Crystal record: Re3Fe3Ga2 (Pmmm)

Re3Fe3Ga2 was derived from Mn3Fe3Ga2 (Pmmm) by replacing Mn by Re.

PBEsol: plane-wave DFT (VASP), gave the structure
MACE-MPA-0: machine-learned potential, relaxed for itself
r2SCAN: meta-GGA DFT (VASP), at the PBEsol geometry

Computing times, on virtual CPUs of a shared Intel Xeon server
Method | k-points | One run
PBEsol (VASP) | 11×10×5 | not given
r2SCAN (VASP) | 11×10×5 | not given
r2SCAN-L (VASP) | 11×10×5 | not given
MACE-MPA-0 | n/a | under 1 s on 1 CPU
PBEsol+DMFT (w2dynamics) | 12×8×4 | 14 min on 8 CPUs
One run is the wall time to compute the 8-atom cell from scratch, at fixed geometry with those k-points, plus any analysis of its bands, orbitals and charges, which differs between methods. DMFT's k-points and times are for primitive cells, which can have fewer atoms, and one run covers its bands and all the iterations of its loop.

The cell's proportions changed by 44% as it relaxed. Optical values are for the mean permittivity over polarisations, from direct transitions, broadened by 0.1 eV or more, and lack excitons, local fields and phonons. They have a k-mesh of their own (16×14×8), which can leave them a few per cent off. Free electrons have Gaussian fillings of 0.2 eV here, and an assumed damping of 0.1 eV. In tests on known metals, the reflectance of orange or red light was typically 5 points off, but up to 30 in coloured ones such as copper and gold. Bulk Re3Fe3Ga2 was computed with parallel spins. At its relaxed geometry under PBEsol, one antiparallel start ends about 40 meV per magnetic atom higher, and no other order was tried.

{"space_group": "Pmmm (No. 47)", "abc_angstrom": [3.126, 4.096, 8.156], "angles": [90, 90, 90], "sites": [["Re", "1a", 0, 0, 0], ["Re", "2s", 0.5, 0, 0.255], ["Fe", "1c", 0, 0, 0.5], ["Fe", "1f", 0.5, 0.5, 0], ["Fe", "1h", 0.5, 0.5, 0.5], ["Ga", "2r", 0, 0.5, 0.2528]]}

At 0 K, MACE-MPA-0 finds it unstable, with imaginary vibration in a supercell of 64 atoms (down to 39i cm⁻¹). In PBEsol it is unstable against its elements.

Formation energy (eV/atom): PBEsol gives 0.130, MACE-MPA-0 gives 0.119
Spin moment per atom (μB): PBEsol gives 0.75, r2SCAN gives 0.97
Volume per atom (Å³): PBEsol gives 13.05, MACE-MPA-0 gives 13.74
Reflectance at 589 nm (%): PBEsol gives 59.5
Refractive index at 589 nm: PBEsol gives 3.69

It has no band gap in PBEsol, and the states at the Fermi level are mainly Fe d and Re d. In GPAW, PBEsol gives a reflectance at 589 nm of 54.7%. LDA in the program GPAW has no result, as it didn't converge within the allowed steps. Dynamical mean-field theory (PBEsol+DMFT in w2dynamics; U = 6.6 eV and J = 0.82 eV on Fe d) describes the paramagnet at 600 K. Such results depend on U and J. The paramagnet is a metal whose carriers scatter off the localised d electrons of Fe, so no mass enhancement is given. It has unscreened d moments of up to 2.1 μB.